Relaxed structures: TaWTe4

In TaWTe4, every Ta atom was replaced by Nb or Re. Each began in the structure of TaWTe4, and the atoms and the lattice relaxed within its symmetry.

NbWTe4 (P-6m2), relaxed in rev-vdW-DF2 (VASP):
{"group": "P-6m2", "cell": {"a": 3.62, "c": 13.796}, "sites": [["Nb", "1f", "2/3", "1/3", 0.5], ["Te", "2g", 0, 0, 0.1293], ["Te", "2h", "1/3", "2/3", 0.3656], ["W", "1e", "2/3", "1/3", 0]]}

ReWTe4 (P-6m2), unstable to distortion according to a learned potential, relaxed in rev-vdW-DF2 (VASP):
{"group": "P-6m2", "cell": {"a": 3.621, "c": 13.957}, "sites": [["Re", "1f", "2/3", "1/3", 0.5], ["Te", "2g", 0, 0, 0.128], ["Te", "2h", "1/3", "2/3", 0.3786], ["W", "1e", "2/3", "1/3", 0]]}
